Relaxed structures: BaGaH5

In BaGaH5, every Ba atom was replaced by Ca or Sr. Each began in the structure of BaGaH5, and the atoms and the lattice relaxed within its symmetry.

BaGaH5 (P21), relaxed in PBEsol (our DFT code):
{"group": "P2_1", "cell": {"a": 4.907, "b": 4.52, "c": 8.333, "beta": 90.15}, "sites": [["Ba", "2a", 0.2467, 0.4991, 0.3401], ["Ga", "2a", 0.2549, 0.5867, 0.8547], ["H", "2a", 0.0014, 0.9864, 0.2528], ["H", "2a", 0.2423, 0.4527, 0.0283], ["H", "2a", 0.2525, 0.9958, 0.5171], ["H", "2a", 0.2539, 0.9405, 0.8423], ["H", "2a", 0.4746, 0.9871, 0.2384]]}

BaGaH5 (P21), relaxed in r2SCAN (our DFT code):
{"group": "P2_1", "cell": {"a": 4.99, "b": 4.564, "c": 8.621, "beta": 90.1}, "sites": [["Ba", "2a", 0.2469, 0.4981, 0.3375], ["Ga", "2a", 0.2548, 0.5871, 0.8585], ["H", "2a", 0.0045, 0.4816, 0.758], ["H", "2a", 0.2425, 0.4705, 0.0282], ["H", "2a", 0.2524, 0.9946, 0.5161], ["H", "2a", 0.2543, 0.9337, 0.8413], ["H", "2a", 0.4814, 0.9826, 0.2288]]}

BaGaH5 (P21), relaxed in LDA (SIESTA) (doubtful: this method may have relaxed the cell to another structure than the given one):
{"group": "P2_1", "cell": {"a": 4.709, "b": 4.498, "c": 8.088, "beta": 91.49}, "sites": [["Ba", "2a", 0.223, 0.5104, 0.338], ["Ga", "2a", 0.2915, 0.5781, 0.8494], ["H", "2a", 0.0976, 0.484, 0.688], ["H", "2a", 0.1754, 0.4399, 0.0129], ["H", "2a", 0.2703, 0.0072, 0.508], ["H", "2a", 0.2822, 0.9357, 0.8401], ["H", "2a", 0.3852, 0.993, 0.1845]]}

CaGaH5 (P21), relaxed in PBEsol (our DFT code):
{"group": "P2_1", "cell": {"a": 4.546, "b": 3.956, "c": 7.846, "beta": 90.05}, "sites": [["Ca", "2a", 0.2485, 0.515, 0.6506], ["Ga", "2a", 0.2515, 0.4129, 0.145], ["H", "2a", 0.0273, 0.0243, 0.7433], ["H", "2a", 0.2471, 0.5431, 0.9558], ["H", "2a", 0.2502, 0.0204, 0.4802], ["H", "2a", 0.2518, 0.0119, 0.1699], ["H", "2a", 0.4641, 0.0242, 0.7481]]}

CaGaH5 (P21), relaxed in r2SCAN (our DFT code):
{"group": "P2_1", "cell": {"a": 4.613, "b": 3.991, "c": 8.041, "beta": 90.03}, "sites": [["Ca", "2a", 0.2496, 0.5132, 0.6525], ["Ga", "2a", 0.2506, 0.4137, 0.144], ["H", "2a", 0.0241, 0.0255, 0.7505], ["H", "2a", 0.2487, 0.5341, 0.9599], ["H", "2a", 0.2502, 0.0187, 0.4819], ["H", "2a", 0.251, 0.0211, 0.1691], ["H", "2a", 0.4726, 0.0256, 0.7523]]}

SrGaH5 (P21), relaxed in PBEsol (our DFT code):
{"group": "P2_1", "cell": {"a": 4.702, "b": 4.208, "c": 8.134, "beta": 90.02}, "sites": [["Ga", "2a", 0.2526, 0.5884, 0.8574], ["H", "2a", 0.0168, 0.9787, 0.2493], ["H", "2a", 0.2449, 0.4583, 0.0381], ["H", "2a", 0.2514, 0.9863, 0.5184], ["H", "2a", 0.2527, 0.9667, 0.8363], ["H", "2a", 0.4691, 0.979, 0.2409], ["Sr", "2a", 0.2483, 0.4908, 0.3437]]}

SrGaH5 (P21), relaxed in LDA (SIESTA):
{"group": "P2_1", "cell": {"a": 4.627, "b": 4.157, "c": 7.967, "beta": 90.07}, "sites": [["Ga", "2a", 0.254, 0.5878, 0.8569], ["H", "2a", 0.0176, 0.9799, 0.255], ["H", "2a", 0.2416, 0.4482, 0.0399], ["H", "2a", 0.2523, 0.9881, 0.5188], ["H", "2a", 0.2541, 0.9718, 0.8375], ["H", "2a", 0.4604, 0.9801, 0.2414], ["Sr", "2a", 0.2476, 0.4923, 0.3434]]}

SrGaH5 (P21), held on the lattice of BaGaH5, relaxed in PBEsol (our DFT code):
{"group": "P2_1", "cell": {"a": 4.908, "b": 4.522, "c": 8.329, "beta": 90.14}, "sites": [["Ga", "2a", 0.2515, 0.5896, 0.853], ["H", "2a", 0.0123, 0.9797, 0.2467], ["H", "2a", 0.2489, 0.4777, 0.0328], ["H", "2a", 0.2502, 0.9428, 0.8326], ["H", "2a", 0.2507, 0.9856, 0.5144], ["H", "2a", 0.4814, 0.9812, 0.243], ["Sr", "2a", 0.2487, 0.4917, 0.3426]]}

SrGaH5 (P21), held on the lattice of BaGaH5, relaxed in r2SCAN (our DFT code):
{"group": "P2_1", "cell": {"a": 4.988, "b": 4.565, "c": 8.62, "beta": 90.13}, "sites": [["Ga", "2a", 0.2502, 0.5875, 0.8551], ["H", "2a", 0.0089, 0.9749, 0.2371], ["H", "2a", 0.249, 0.9336, 0.8306], ["H", "2a", 0.2502, 0.9905, 0.5122], ["H", "2a", 0.2504, 0.4894, 0.0297], ["H", "2a", 0.4905, 0.9762, 0.2366], ["Sr", "2a", 0.2494, 0.4962, 0.3398]]}

SrGaH5 (P21), held on the lattice of BaGaH5, relaxed in LDA (SIESTA) (doubtful: this method may have relaxed the cell to another structure than the given one):
{"group": "P2_1", "cell": {"a": 4.707, "b": 4.498, "c": 8.091, "beta": 91.47}, "sites": [["Ga", "2a", 0.2515, 0.5876, 0.852], ["H", "2a", 0.0272, 0.9804, 0.2513], ["H", "2a", 0.2451, 0.9445, 0.8343], ["H", "2a", 0.2516, 0.9888, 0.5154], ["H", "2a", 0.2565, 0.4673, 0.0356], ["H", "2a", 0.4746, 0.9851, 0.2493], ["Sr", "2a", 0.248, 0.4945, 0.3426]]}
